Relaxed structures: Hg2Zn3S4Se

Films of Hg2Zn3S4Se with (010) faces were cut to different thicknesses. Each has the bulk's composition, and bare surfaces. Indices refer to the conventional cell of the ordered crystal (Imm2). On the tetragonal axes of the simpler crystal in which S and Se aren't told apart, (010) is of the type {100}. The in-plane lattice was held at the bulk's, and all atoms relaxed.

The (010) surface of Hg2Zn3S4Se (Imm2), 4.0 Å film, relaxed in PBEsol (VASP):
20
Lattice="3.9402 0 0 0 28.4217 0 0 0 14.9804" pbc="T T F"
S 0 12.607 5.18
Se 0 6.646 5.349
Zn 1.97 11.633 5.83
S 0 18.465 6.291
Zn 0 8.746 6.439
Hg 1.97 5.697 6.729
Hg 0 14.389 6.841
Zn 1.97 17.418 6.835
S 1.97 9.744 7.022
S 0 1.235 7.082
S 1.97 15.446 7.899
S 0 23.955 7.958
Hg 1.97 0.179 8.139
Zn 0 3.208 8.145
Hg 0 19.908 8.251
Zn 1.97 22.957 8.542
S 1.97 4.255 8.689
Zn 0 25.844 9.15
Se 1.97 20.857 9.632
S 1.97 26.818 9.8

The (010) surface of Hg2Zn3S4Se (Imm2), 4.0 Å film, relaxed in LDA (CP2K):
20
Lattice="3.9005 0 0 0 28.1812 0 0 0 14.9804" pbc="T T F"
Se 0 6.483 5.276
S 0 12.538 5.359
Zn 1.95 11.539 5.944
Zn 0 8.582 6.332
S 0 18.362 6.261
Hg 1.95 5.597 6.695
Zn 1.95 17.335 6.833
S 1.95 9.556 6.929
S 0 1.34 6.995
Hg 0 14.348 6.962
Hg 1.95 0.257 8.019
S 1.95 15.431 7.985
Zn 0 3.244 8.148
S 0 23.646 8.052
Hg 0 19.688 8.285
Zn 1.95 22.673 8.648
S 1.95 4.272 8.719
Zn 0 25.629 9.036
S 1.95 26.628 9.622
Se 1.95 20.573 9.704

The (010) surface of Hg2Zn3S4Se (Imm2), 5.9 Å film, relaxed in PBEsol (VASP):
30
Lattice="3.9402 0 0 0 28.4217 0 0 0 16.9607" pbc="T T F"
Se 0 7.459 6.29
S 0 12.541 6.292
S 0 18.138 6.301
S 0 1.566 6.42
S 0 24.155 6.461
Hg 1.97 0.187 6.915
Hg 1.97 5.937 6.912
Zn 1.97 11.56 6.884
Zn 1.97 17.152 6.885
Zn 1.97 23.108 6.918
Zn 0 2.662 8.48
S 1.97 3.989 8.48
Zn 0 8.574 8.48
S 1.97 9.912 8.48
Hg 0 13.847 8.48
S 1.97 15.511 8.48
Hg 0 19.463 8.48
Se 1.97 21.271 8.48
Zn 0 25.321 8.48
S 1.97 26.642 8.48
Hg 1.97 0.187 10.046
Hg 1.97 5.937 10.049
Zn 1.97 23.108 10.043
Zn 1.97 11.56 10.077
Zn 1.97 17.152 10.076
S 0 1.566 10.541
S 0 24.155 10.5
Se 0 7.459 10.671
S 0 12.541 10.669
S 0 18.138 10.66

The (010) surface of Hg2Zn3S4Se (Imm2), 5.9 Å film, relaxed in LDA (CP2K):
30
Lattice="3.9005 0 0 0 28.1812 0 0 0 16.9607" pbc="T T F"
Se 0 7.407 6.307
S 0 12.437 6.307
S 0 17.984 6.318
S 0 1.562 6.438
S 0 23.952 6.482
Hg 1.95 0.188 6.943
Hg 1.95 5.89 6.937
Zn 1.95 11.458 6.899
Zn 1.95 17 6.9
Zn 1.95 22.908 6.935
Zn 0 2.645 8.48
S 1.95 3.948 8.48
Zn 0 8.512 8.48
S 1.95 9.826 8.48
Hg 0 13.728 8.48
S 1.95 15.372 8.48
Hg 0 19.297 8.48
Se 1.95 21.082 8.48
Zn 0 25.106 8.48
S 1.95 26.404 8.48
Hg 1.95 0.188 10.018
Hg 1.95 5.89 10.024
Zn 1.95 22.908 10.026
Zn 1.95 11.458 10.062
Zn 1.95 17 10.061
S 0 1.562 10.523
S 0 23.952 10.479
S 0 17.984 10.642
Se 0 7.407 10.653
S 0 12.437 10.653

The (010) surface of Hg2Zn3S4Se (Imm2), 7.9 Å film, relaxed in PBEsol (VASP):
40
Lattice="3.9402 0 0 0 28.4217 0 0 0 18.9411" pbc="T T F"
S 0 18.051 6.248
S 0 1.565 6.343
Se 0 7.417 6.295
S 0 12.448 6.353
S 0 24.2 6.355
Zn 1.97 23.216 6.914
Hg 1.97 0.247 7.013
Zn 1.97 17.177 7.014
Hg 1.97 5.967 7.124
Zn 1.97 11.538 7.086
Hg 0 19.703 8.102
Zn 0 2.755 8.293
Hg 0 14.034 8.269
Zn 0 25.441 8.294
Zn 0 8.62 8.374
Se 1.97 21.411 8.491
S 1.97 26.7 8.485
S 1.97 4.006 8.587
S 1.97 9.901 8.66
S 1.97 15.607 8.652
S 0 1.396 10.289
S 0 24.112 10.281
Se 0 7.2 10.45
S 0 18.217 10.354
S 0 12.489 10.456
Zn 1.97 11.23 10.647
Zn 1.97 16.966 10.648
Zn 1.97 22.831 10.567
Hg 1.97 28.245 10.673
Hg 1.97 5.492 10.839
Hg 0 20.178 11.817
Zn 0 2.966 11.927
Hg 0 14.458 11.929
Zn 0 25.749 11.855
Zn 0 9.005 12.028
S 1.97 9.989 12.586
S 1.97 15.776 12.598
Se 1.97 21.628 12.646
S 1.97 26.659 12.588
S 1.97 3.84 12.693

The (010) surface of Hg2Zn3S4Se (Imm2), 7.9 Å film, relaxed in LDA (CP2K):
40
Lattice="3.9005 0 0 0 28.1812 0 0 0 18.9411" pbc="T T F"
Se 0 7.377 6.336
S 0 17.893 6.273
S 0 1.572 6.366
S 0 12.351 6.387
S 0 23.996 6.372
Zn 1.95 23.007 6.916
Hg 1.95 0.258 7.034
Zn 1.95 17.021 7.034
Zn 1.95 11.446 7.112
Hg 1.95 5.929 7.157
Hg 0 19.519 8.131
Zn 0 2.728 8.316
Hg 0 13.899 8.318
Zn 0 25.218 8.299
Zn 0 8.553 8.412
Se 1.95 21.224 8.488
S 1.95 26.467 8.475
S 1.95 3.969 8.594
S 1.95 9.823 8.678
S 1.95 15.47 8.667
S 0 1.38 10.274
S 0 18.06 10.347
S 0 23.914 10.263
Se 0 7.134 10.453
S 0 12.377 10.466
Zn 1.95 22.644 10.529
Zn 1.95 11.127 10.642
Zn 1.95 16.819 10.625
Hg 1.95 27.989 10.623
Hg 1.95 5.429 10.81
Hg 0 20.02 11.784
Zn 0 25.536 11.829
Zn 0 2.931 11.907
Hg 0 14.349 11.907
Zn 0 8.916 12.025
S 1.95 9.905 12.569
S 1.95 15.663 12.575
Se 1.95 21.467 12.605
S 1.95 26.442 12.554
S 1.95 3.802 12.668
